MgZn2Si3N6 (Cm)

MgZn2Si3N6 was built from ZnSiN2 (Cm; itself made from BN by substitution) by replacing 33.3% of the Zn by Mg in an ordered pattern.

How was it computed?
The geometry is from PBE+D3(BJ) (VASP, 520 eV cutoff) under symmetry constraints. Single-point runs followed with the hybrid HSE06@PBE (GPAW). Values from the machine-learned potential PET-OMAD-S+D3(BJ) follow a separate relaxation.

Computing times, on virtual CPUs of a shared server
Method | k-points | One run
PBE+D3(BJ) (VASP) | 6×6×5 | not given
r2SCAN (VASP) | 6×6×5 | not given
HSE06@PBE (GPAW) | 4×4×3 | 7.2 min on 4 CPUs
PET-OMAD-S+D3(BJ) | n/a | under 1 s on 1 CPU
One run is the wall time to compute the 12-atom cell from scratch, at fixed geometry with those k-points, plus any analysis of its bands, orbitals and charges, which differs between methods.

Where are the atoms?
The crystal is monoclinic, Cm (No. 8), with a = 5.292 Å, b = 9.164 Å, c = 5.525 Å, β = 108.6°. Its sites are N 2a (0.793, 0, 0.379), 4b (0.292, 0.167, 0.376), 4b (0.271, 0.334, 0.816), 2a (0.275, 0, 0.816); Si 4b (0.167, 0.334, 0.502), 2a (0.168, 0, 0.502); Mg 2a (0.660, 0, 0.978); Zn 4b (0.156, 0.166, 0.970).

What is known of its stability?
At 0 K, PET-OMAD-S+D3(BJ) finds no imaginary vibration at the zone centre. Its PBE+D3(BJ) energy of mixing from ZnSiN2 and MgSiN2 in the R3m structure is −9 meV/atom.

What does the calculation predict?
Method | Band gap (eV) | Formation energy (eV/atom) | Volume per atom (Å³) | Bulk modulus (GPa)
PBE+D3(BJ) | 1.00 | −0.706 | 10.58 | n/a
HSE06@PBE | 2.46 | n/a | n/a | n/a
PET-OMAD-S+D3(BJ) | n/a | −0.822 | 10.36 | 181

In PBE+D3(BJ) the gap is direct in this ordered cell; the conduction edge is mainly N s and Si s.